Relaxed structures: MgZn2O3

A uniaxial stress strained MgZn2O3 along [001]. Positive strain is tensile. The atoms and the rest of the lattice relaxed, so that the only stress is the imposed one.

MgZn2O3 (I4/mmm), relaxed in LDA (VASP):
{"group": "I4/mmm", "cell": {"a": 2.977, "c": 12.596}, "sites": [["Mg", "2a", 0, 0, 0], ["O", "2b", 0, 0, 0.5], ["O", "4e", 0, 0, 0.1657], ["Zn", "4e", 0, 0, 0.3328]]}

MgZn2O3 (I4/mmm), relaxed in MS2 (VASP):
{"group": "I4/mmm", "cell": {"a": 3.007, "c": 12.741}, "sites": [["Mg", "2a", 0, 0, 0], ["O", "2b", 0, 0, 0.5], ["O", "4e", 0, 0, 0.1651], ["Zn", "4e", 0, 0, 0.3324]]}

MgZn2O3 (I4/mmm), -0.75% uniaxial strain along [001], relaxed in PBEsol (Quantum ESPRESSO) (doubtful):
{"group": "I4/mmm", "cell": {"a": 3.017, "c": 12.631}, "sites": [["Mg", "2a", 0, 0, 0], ["O", "2b", 0, 0, 0.5], ["O", "4e", 0, 0, 0.1658], ["Zn", "4e", 0, 0, 0.3325]]}

MgZn2O3 (I4/mmm), -0.75% uniaxial strain along [001], relaxed in LDA (VASP):
{"group": "I4/mmm", "cell": {"a": 2.985, "c": 12.501}, "sites": [["Mg", "2a", 0, 0, 0], ["O", "2b", 0, 0, 0.5], ["O", "4e", 0, 0, 0.1657], ["Zn", "4e", 0, 0, 0.3327]]}

MgZn2O3 (I4/mmm), -0.75% uniaxial strain along [001], relaxed in MS2 (VASP):
{"group": "I4/mmm", "cell": {"a": 3.015, "c": 12.645}, "sites": [["Mg", "2a", 0, 0, 0], ["O", "2b", 0, 0, 0.5], ["O", "4e", 0, 0, 0.1651], ["Zn", "4e", 0, 0, 0.3326]]}

MgZn2O3 (I4/mmm), -1.5% uniaxial strain along [001], relaxed in PBEsol (Quantum ESPRESSO) (doubtful):
{"group": "I4/mmm", "cell": {"a": 3.025, "c": 12.536}, "sites": [["Mg", "2a", 0, 0, 0], ["O", "2b", 0, 0, 0.5], ["O", "4e", 0, 0, 0.1658], ["Zn", "4e", 0, 0, 0.3324]]}

MgZn2O3 (I4/mmm), -1.5% uniaxial strain along [001], relaxed in LDA (VASP):
{"group": "I4/mmm", "cell": {"a": 2.993, "c": 12.407}, "sites": [["Mg", "2a", 0, 0, 0], ["O", "2b", 0, 0, 0.5], ["O", "4e", 0, 0, 0.1658], ["Zn", "4e", 0, 0, 0.3326]]}

MgZn2O3 (I4/mmm), -1.5% uniaxial strain along [001], relaxed in MS2 (VASP):
{"group": "I4/mmm", "cell": {"a": 3.023, "c": 12.55}, "sites": [["Mg", "2a", 0, 0, 0], ["O", "2b", 0, 0, 0.5], ["O", "4e", 0, 0, 0.1652], ["Zn", "4e", 0, 0, 0.3327]]}

MgZn2O3 (I4/mmm), -2.25% uniaxial strain along [001], relaxed in PBEsol (Quantum ESPRESSO) (doubtful):
{"group": "I4/mmm", "cell": {"a": 3.034, "c": 12.44}, "sites": [["Mg", "2a", 0, 0, 0], ["O", "2b", 0, 0, 0.5], ["O", "4e", 0, 0, 0.1659], ["Zn", "4e", 0, 0, 0.3324]]}

MgZn2O3 (I4/mmm), -2.25% uniaxial strain along [001], relaxed in LDA (VASP):
{"group": "I4/mmm", "cell": {"a": 3.002, "c": 12.312}, "sites": [["Mg", "2a", 0, 0, 0], ["O", "2b", 0, 0, 0.5], ["O", "4e", 0, 0, 0.1658], ["Zn", "4e", 0, 0, 0.3326]]}

MgZn2O3 (I4/mmm), -2.25% uniaxial strain along [001], relaxed in MS2 (VASP):
{"group": "I4/mmm", "cell": {"a": 3.032, "c": 12.454}, "sites": [["Mg", "2a", 0, 0, 0], ["O", "2b", 0, 0, 0.5], ["O", "4e", 0, 0, 0.1653], ["Zn", "4e", 0, 0, 0.3327]]}

MgZn2O3 (I4/mmm), -2.25% uniaxial strain along [001], other dimensions held, relaxed in PBEsol (Quantum ESPRESSO) (doubtful):
{"group": "I4/mmm", "cell": {"a": 3.009, "c": 12.44}, "sites": [["Mg", "2a", 0, 0, 0], ["O", "2b", 0, 0, 0.5], ["O", "4e", 0, 0, 0.1657], ["Zn", "4e", 0, 0, 0.3325]]}

MgZn2O3 (I4/mmm), -2.25% uniaxial strain along [001], other dimensions held, relaxed in LDA (VASP):
{"group": "I4/mmm", "cell": {"a": 2.977, "c": 12.312}, "sites": [["Mg", "2a", 0, 0, 0], ["O", "2b", 0, 0, 0.5], ["O", "4e", 0, 0, 0.1657], ["Zn", "4e", 0, 0, 0.3327]]}

MgZn2O3 (I4/mmm), -2.25% uniaxial strain along [001], other dimensions held, relaxed in MS2 (VASP):
{"group": "I4/mmm", "cell": {"a": 3.007, "c": 12.454}, "sites": [["Mg", "2a", 0, 0, 0], ["O", "2b", 0, 0, 0.5], ["O", "4e", 0, 0, 0.1651], ["Zn", "4e", 0, 0, 0.3328]]}
